Relaxed structures: CaMg2Bi2

A uniaxial stress strained CaMg2Bi2 along [1-100]. Positive strain is tensile. The atoms and the rest of the lattice relaxed, so that the only stress is the imposed one.

CaMg2Bi2 (P-3m1), relaxed in PBEsol+D3 (SIESTA):
{"group": "P-3m1", "cell": {"a": 4.726, "c": 7.521}, "sites": [["Bi", "2d", "1/3", "2/3", 0.234], ["Ca", "1a", 0, 0, 0], ["Mg", "2d", "1/3", "2/3", 0.6296]]}

CaMg2Bi2 (P-3m1), -1% uniaxial strain along [1-100], relaxed in PBEsol (VASP):
{"group": "C2/m", "cell": {"a": 8.119, "b": 4.75, "c": 7.61, "beta": 90.13}, "sites": [["Bi", "4i", 0.1665, 0.5, 0.2375], ["Ca", "2a", 0, 0, 0], ["Mg", "4i", 0.168, 0.5, 0.6284]]}

CaMg2Bi2 (P-3m1), -1% uniaxial strain along [1-100], relaxed in r2SCAN (VASP):
{"group": "C2/m", "cell": {"a": 8.141, "b": 4.761, "c": 7.72, "beta": 90.09}, "sites": [["Bi", "4i", 0.1667, 0.5, 0.2429], ["Ca", "2a", 0, 0, 0], ["Mg", "4i", 0.1678, 0.5, 0.6278]]}

CaMg2Bi2 (P-3m1), -0.5% uniaxial strain along [1-100], relaxed in PBEsol (VASP):
{"group": "C2/m", "cell": {"a": 8.16, "b": 4.742, "c": 7.601, "beta": 90.06}, "sites": [["Bi", "4i", 0.1666, 0.5, 0.2375], ["Ca", "2a", 0, 0, 0], ["Mg", "4i", 0.1673, 0.5, 0.6287]]}

CaMg2Bi2 (P-3m1), -0.5% uniaxial strain along [1-100], relaxed in r2SCAN (VASP):
{"group": "C2/m", "cell": {"a": 8.182, "b": 4.754, "c": 7.712, "beta": 90.04}, "sites": [["Bi", "4i", 0.1667, 0.5, 0.2428], ["Ca", "2a", 0, 0, 0], ["Mg", "4i", 0.1672, 0.5, 0.628]]}

CaMg2Bi2 (P-3m1), +0.5% uniaxial strain along [1-100], relaxed in PBEsol (VASP):
{"group": "C2/m", "cell": {"a": 8.242, "b": 4.728, "c": 7.583, "beta": 90.05}, "sites": [["Bi", "4i", 0.1667, 0.5, 0.7627], ["Ca", "2a", 0, 0, 0], ["Mg", "4i", 0.1661, 0.5, 0.3707]]}

CaMg2Bi2 (P-3m1), +0.5% uniaxial strain along [1-100], relaxed in r2SCAN (VASP):
{"group": "C2/m", "cell": {"a": 8.264, "b": 4.741, "c": 7.695, "beta": 90.04}, "sites": [["Bi", "4i", 0.1666, 0.5, 0.7573], ["Ca", "2a", 0, 0, 0], ["Mg", "4i", 0.1661, 0.5, 0.3715]]}

CaMg2Bi2 (P-3m1), +1% uniaxial strain along [1-100], relaxed in PBEsol (VASP):
{"group": "C2/m", "cell": {"a": 8.283, "b": 4.721, "c": 7.574, "beta": 90.11}, "sites": [["Bi", "4i", 0.1668, 0.5, 0.7628], ["Ca", "2a", 0, 0, 0], ["Mg", "4i", 0.1655, 0.5, 0.3705]]}

CaMg2Bi2 (P-3m1), +1% uniaxial strain along [1-100], relaxed in r2SCAN (VASP):
{"group": "C2/m", "cell": {"a": 8.305, "b": 4.734, "c": 7.688, "beta": 90.08}, "sites": [["Bi", "4i", 0.1666, 0.5, 0.7573], ["Ca", "2a", 0, 0, 0], ["Mg", "4i", 0.1657, 0.5, 0.3713]]}

CaMg2Bi2 (P-3m1), +1% uniaxial strain along [1-100], relaxed in PBEsol+D3 (SIESTA):
{"group": "C2/m", "cell": {"a": 8.268, "b": 4.713, "c": 7.501, "beta": 90.1}, "sites": [["Bi", "4i", 0.1667, 0.5, 0.7662], ["Ca", "2a", 0, 0, 0], ["Mg", "4i", 0.1655, 0.5, 0.3697]]}

CaMg2Bi2 (P-3m1), +1% uniaxial strain along [1-100], other dimensions held, relaxed in PBEsol (VASP):
{"group": "C2/m", "cell": {"a": 8.283, "b": 4.735, "c": 7.593, "beta": 90.0}, "sites": [["Bi", "4i", 0.1667, 0.5, 0.7625], ["Ca", "2a", 0, 0, 0], ["Mg", "4i", 0.1657, 0.5, 0.3705]]}

CaMg2Bi2 (P-3m1), +1% uniaxial strain along [1-100], other dimensions held, relaxed in r2SCAN (VASP):
{"group": "C2/m", "cell": {"a": 8.305, "b": 4.748, "c": 7.703, "beta": 90.0}, "sites": [["Bi", "4i", 0.1666, 0.5, 0.757], ["Ca", "2a", 0, 0, 0], ["Mg", "4i", 0.1658, 0.5, 0.3713]]}
